RbZn2Al2 (I4/mmm)

This crystal was modelled from KZn2Al2 (I4/mmm; itself made from KIn2Ga2 by substitution) by replacing K by Rb.

The geometry is from LDA (VASP, 450 eV cutoff) under symmetry constraints. Values from the machine-learned potential PET-OMat-S follow a separate relaxation.

Computing times, on virtual CPUs of a shared server
Method | k-points | One run
LDA (VASP) | 8×8×8 | 38 s on 1 CPU
PET-OMat-S | n/a | under 1 s on 1 CPU
One run is the wall time to compute the 5-atom cell from scratch, at fixed geometry with those k-points, plus any analysis of its bands, orbitals and charges, which differs between methods.

A machine-learned potential finds that this structure, once disturbed, distorts and gains at least 73 meV per atom. The density of states is a broadened average over interpolated bands, and can be 20% or more from the value at the Fermi level itself.

Property | LDA | PET-OMat-S
Formation energy (eV/atom) | 0.154 | 0.159
Volume per atom (Å³) | 21.81 | 24.27
Density of states at E_F (states/eV per atom) | 0.53 | n/a
Highest phonon at Γ (cm⁻¹) | 247 | 216

It has no band gap in LDA, and the states at the Fermi level are mainly Zn p and Al p.

At 0 K, LDA finds no imaginary vibration at the zone centre, though PET-OMat-S finds almost no stiffness against one strain. In LDA it is unstable against its elements.

The crystal is tetragonal, I4/mmm (No. 139), with a = 4.476 Å, c = 10.887 Å. Its sites are Al 4e (0, 0, 0.3710); Rb 2a (0, 0, 0); Zn 4d (0, 1/2, 1/4).